Relaxed structures: TiPtO4

Films of TiPtO4 were cut with (100) or (110) faces. Each has the bulk's composition, and bare surfaces. Indices refer to the conventional cell of the ordered crystal (I41md). On the tetragonal axes of the simpler crystal in which Ti and Pt aren't told apart, (100) is of the type {110} and (110) is of the type {100}. The in-plane lattice was held at the bulk's, and all atoms relaxed.

TiPtO4 (I41md), relaxed in r2SCAN+D3(BJ):
{"group": "I4_1md", "cell": {"a": 6.478, "c": 6.077}, "sites": [["O", "8b", 0, 0.305, 0.2545], ["O", "8b", 0, 0.3063, 0.7392], ["Pt", "4a", 0, 0, 0.7498], ["Ti", "4a", 0, 0, 0.2431]]}

The (100) surface of TiPtO4 (I41md), 9.7 Å film, relaxed in r2SCAN:
36
Lattice="6.4968 0 0 0 6.0863 0 0 0 22.0142" pbc="T T F"
O 3.248 0.078 6.545
O 3.248 3.091 6.479
Ti 3.248 1.605 7.507
O 1.256 4.669 7.64
O 5.241 4.669 7.64
O 1.221 1.49 7.665
O 5.275 1.49 7.665
Pt 0 3.088 7.741
Pt 3.248 4.595 7.769
Ti 0 0.076 7.923
O 3.248 0.061 9.036
O 3.248 3.015 9.048
O 0 3.035 9.752
O 0 6.023 9.753
Pt 0 1.469 11.007
O 1.983 1.539 11.007
O 4.514 1.539 11.007
Ti 3.248 3.032 11.007
Ti 0 4.481 11.007
O 1.949 4.531 11.007
O 4.547 4.531 11.007
Pt 3.248 6.058 11.007
O 0 3.035 12.262
O 0 6.023 12.262
O 3.248 0.061 12.978
O 3.248 3.015 12.966
Ti 0 0.076 14.091
Pt 3.248 4.595 14.245
O 1.221 1.49 14.349
O 5.275 1.49 14.349
Pt 0 3.088 14.274
O 1.256 4.669 14.374
O 5.241 4.669 14.374
Ti 3.248 1.605 14.507
O 3.248 0.078 15.47
O 3.248 3.091 15.535

The (100) surface of TiPtO4 (I41md), 9.7 Å film, relaxed in PBEsol:
36
Lattice="6.487 0 0 0 6.0596 0 0 0 22.0142" pbc="T T F"
O 3.243 3.096 6.465
O 3.243 0.082 6.556
Ti 3.243 1.616 7.504
O 1.219 1.494 7.649
O 5.268 1.494 7.649
O 1.262 4.652 7.608
O 5.225 4.652 7.608
Pt 0 3.088 7.709
Pt 3.243 4.576 7.762
Ti 0 0.079 7.933
O 3.243 0.053 9.039
O 3.243 2.999 9.036
O 0 3.006 9.744
O 0 5.978 9.749
Pt 0 1.455 11.007
O 1.977 1.53 11.007
O 4.51 1.53 11.007
Ti 3.243 3.015 11.007
Ti 0 4.408 11.007
O 1.954 4.502 11.007
O 4.533 4.502 11.007
Pt 3.243 6.026 11.007
O 0 3.006 12.27
O 0 5.978 12.266
O 3.243 0.053 12.975
O 3.243 2.999 12.978
Ti 0 0.079 14.081
Pt 0 3.088 14.305
Pt 3.243 4.576 14.252
O 1.219 1.494 14.365
O 5.268 1.494 14.365
O 1.262 4.652 14.406
O 5.225 4.652 14.406
Ti 3.243 1.616 14.51
O 3.243 0.082 15.458
O 3.243 3.096 15.549

The (100) surface of TiPtO4 (I41md), 9.7 Å film, relaxed in r2SCAN+D3(BJ):
36
Lattice="6.4777 0 0 0 6.077 0 0 0 22.0142" pbc="T T F"
O 3.239 0.077 6.547
O 3.239 3.087 6.483
Ti 3.239 1.602 7.512
O 1.252 4.662 7.645
O 5.226 4.662 7.645
O 1.219 1.488 7.673
O 5.258 1.488 7.673
Pt 0 3.083 7.745
Pt 3.239 4.588 7.775
Ti 0 0.075 7.93
O 3.239 0.063 9.039
O 3.239 3.011 9.052
O 0 3.029 9.752
O 0 6.012 9.756
Pt 0 1.467 11.007
O 1.977 1.537 11.007
O 4.5 1.537 11.007
Ti 3.239 3.028 11.007
Ti 0 4.47 11.007
O 1.943 4.524 11.007
O 4.535 4.524 11.007
Pt 3.239 6.05 11.007
O 0 3.029 12.262
O 0 6.012 12.258
O 3.239 0.063 12.975
O 3.239 3.011 12.962
Ti 0 0.075 14.084
Pt 3.239 4.588 14.24
O 1.219 1.488 14.341
O 5.258 1.488 14.341
Pt 0 3.083 14.269
O 1.252 4.662 14.369
O 5.226 4.662 14.369
Ti 3.239 1.602 14.502
O 3.239 0.077 15.467
O 3.239 3.087 15.531

The (110) surface of TiPtO4 (I41md), 13.8 Å film, relaxed in r2SCAN:
36
Lattice="5.5104 0.0075 0 -2.1561 5.0711 0 0 0 26.255" pbc="T T F"
O 4.944 0.455 6.446
O 1.042 2.967 6.485
Ti 0.66 1.441 7.344
Pt 2.571 3.832 7.437
O -1.209 4.578 8.116
O 2.452 1.959 8.236
O -0.359 2.017 8.798
O 1.465 4.568 8.849
Pt -0.226 3.807 9.641
Ti 3.477 1.389 9.68
O 3.637 3.066 10.512
O 2.007 0.548 10.552
O 4.69 0.507 11.113
O 0.936 3.078 11.114
Pt 0.812 1.268 11.996
Ti 2.472 3.898 11.962
O 2.462 2.094 12.831
O -1.444 4.538 12.864
O -0.294 2.09 13.424
O 1.311 4.541 13.391
Pt 3.567 1.272 14.259
Ti -0.283 3.894 14.293
O 1.935 0.504 15.142
O 3.691 3.081 15.141
O 4.762 0.551 15.703
O 0.882 3.062 15.743
Ti 0.722 1.385 16.575
Pt 2.53 3.811 16.614
O -1.291 4.564 17.406
O 2.396 2.02 17.457
O -0.303 1.955 18.019
O 1.546 4.581 18.139
Pt -0.184 3.828 18.818
Ti 3.416 1.445 18.911
O 2.189 0.451 19.809
O 3.797 2.97 19.77

The (110) surface of TiPtO4 (I41md), 13.8 Å film, relaxed in PBEsol:
36
Lattice="5.4973 0.0002 0 -2.1577 5.0561 0 0 0 26.255" pbc="T T F"
O 4.985 0.447 6.441
O 1.056 2.988 6.498
Ti 0.676 1.472 7.352
Pt 2.588 3.836 7.45
O -1.183 4.544 8.101
O 2.452 1.963 8.232
O -0.357 2.006 8.808
O 1.437 4.556 8.848
Ti 3.453 1.352 9.68
Pt -0.239 3.791 9.65
O 3.613 3.039 10.514
O 1.971 0.551 10.555
O 4.657 0.492 11.111
O 0.908 3.065 11.125
Pt 0.785 1.255 11.998
Ti 2.471 3.867 11.958
O 2.434 2.073 12.83
O -1.452 4.511 12.862
O -0.315 2.072 13.425
O 1.296 4.511 13.393
Pt 3.534 1.255 14.257
Ti -0.278 3.867 14.297
O 1.909 0.492 15.144
O 3.657 3.065 15.13
O 4.719 0.551 15.7
O 0.864 3.039 15.741
Ti 0.704 1.352 16.575
Pt 2.51 3.791 16.605
O 2.391 2.006 17.447
O -1.311 4.556 17.407
O -0.297 1.963 18.023
O 1.566 4.544 18.154
Pt -0.16 3.836 18.805
Ti 3.424 1.472 18.903
O 2.236 0.447 19.814
O 3.805 2.988 19.757

The (110) surface of TiPtO4 (I41md), 13.8 Å film, relaxed in r2SCAN+D3(BJ):
36
Lattice="5.4966 0.0111 0 -2.1474 5.0598 0 0 0 26.255" pbc="T T F"
O 4.923 0.461 6.457
O 1.035 2.964 6.497
Ti 0.659 1.436 7.353
Pt 2.567 3.825 7.445
O -1.201 4.568 8.123
O 2.452 1.951 8.24
O -0.352 2.009 8.812
O 1.474 4.555 8.866
Pt -0.221 3.8 9.649
Ti 3.471 1.388 9.688
O 3.627 3.067 10.516
O 2 0.549 10.557
O 4.674 0.514 11.12
O 0.932 3.074 11.122
Pt 0.81 1.267 11.999
Ti 2.47 3.892 11.964
O 2.459 2.091 12.829
O -1.436 4.527 12.864
O -0.29 2.086 13.426
O 1.312 4.532 13.391
Pt 3.558 1.273 14.256
Ti -0.278 3.886 14.291
O 1.926 0.509 15.135
O 3.681 3.079 15.133
O 4.748 0.555 15.698
O 0.879 3.061 15.739
Ti 0.722 1.382 16.567
Pt 2.527 3.806 16.606
O 2.397 2.015 17.443
O -1.275 4.549 17.389
O -0.297 1.946 18.015
O 1.548 4.574 18.132
Pt -0.182 3.819 18.81
Ti 3.407 1.442 18.902
O 2.175 0.455 19.798
O 3.783 2.97 19.758
